In3GaSb2Bi2 (C2)

In3GaSb2Bi2 was built from In2SbBi (I-42d) by replacing 25% of the In by Ga in an ordered pattern.

VASP relaxed the cell in r2SCAN, with PBE PAW potentials (Ga_d, In_d, Sb, Bi_d), a 450 eV cutoff, Gaussian smearing of 0.1 eV. A copy was also relaxed with PBEsol (GPAW).

Computing times, on virtual CPUs of a shared Intel Xeon server
Method | k-points | One run
r2SCAN (VASP) | 7×7×7 | not given
r2SCAN (GPAW) | 7×7×7 | 22 min on 8 CPUs
PBEsol (GPAW) | 7×7×7 | 4.4 min on 8 CPUs
v2-sregTM (VASP) | 7×7×7 | not given
HSE06 (VASP) | 6×6×6 | not given
One run is the wall time to compute the 8-atom cell from scratch, at fixed geometry with those k-points, plus any analysis of its bands, orbitals and charges, which differs between methods. HSE06 (VASP) takes its exact exchange from every second k-point along each axis.

The density of states is a broadened average over interpolated bands, and can be 20% or more from the value at the Fermi level itself.

data_In3GaSb2Bi2
_symmetry_space_group_name_H-M 'C2'
_symmetry_Int_Tables_number 5
_cell_length_a 14.62
_cell_length_b 6.557
_cell_length_c 6.555
_cell_angle_alpha 90
_cell_angle_beta 116.5
_cell_angle_gamma 90
loop_
_atom_site_label
_atom_site_fract_x
_atom_site_fract_y
_atom_site_fract_z
Ga1 0 0.1353 0.5
In1 0.2499 0.124 0.2588
In2 0 0.6161 0
Sb1 0.1206 0.364 0.3817
Bi1 0.3793 0.3863 0.1408

Property | r2SCAN | PBEsol
Formation energy (eV/atom) | −0.147 | −0.024
Volume per atom (Å³) | 35.15 | 34.32
Density of states within 0.4 eV of E_F (states/eV per atom) | 0.05 | 0.08

It has no band gap in r2SCAN, and the states at the Fermi level are mainly Bi p and Sb p.

Its r2SCAN energy of mixing from In2SbBi and Ga2SbBi in the I-42d structure is +6 meV/atom.